Sn6SSe5 (P2/m)

Sn6SSe5 was built from Pb6SSe5 (P2/m; itself made from PbSe by substitution) by replacing Pb by Sn.

The geometry is from PBE (VASP, 500 eV cutoff) under symmetry constraints. Values from the machine-learned potential SevenNet-l3i5 follow a separate relaxation.

Computing times, on virtual CPUs of a shared server
Method | k-points | One run
PBE (VASP) | 4×7×3 | 2.7 min on 8 CPUs
SevenNet-l3i5 | n/a | under 1 s on 1 CPU
One run is the wall time to compute the 12-atom cell from scratch, at fixed geometry with those k-points, plus any analysis of its bands, orbitals and charges, which differs between methods.

The formation energy's elemental references include the S8 molecule.

The crystal is monoclinic (P2/m). Its primitive cell in extended XYZ format, in Å:
12
Lattice="7.3792 0 -0.0005 0 4.2639 0 -0.0007 0 10.4358" pbc="T T T"
S 0 0 5.218
Se 4.92 0 8.652
Se 1.229 2.132 8.694
Se 6.15 2.132 1.741
Se 3.689 2.132 5.218
Se 2.458 0 1.783
Sn 0 0 0
Sn 3.69 2.132 0
Sn 2.421 0 6.926
Sn 1.189 2.132 3.543
Sn 6.19 2.132 6.892
Sn 4.958 0 3.509

Property | PBE | SevenNet-l3i5
Formation energy (eV/atom) | −0.426 | −0.426
Volume per atom (Å³) | 27.36 | 27.31
Bulk modulus (GPa) | n/a | 50

It has no band gap in PBE.

At 0 K, SevenNet-l3i5 finds it unstable, with imaginary vibration at the zone centre (down to 58i cm⁻¹).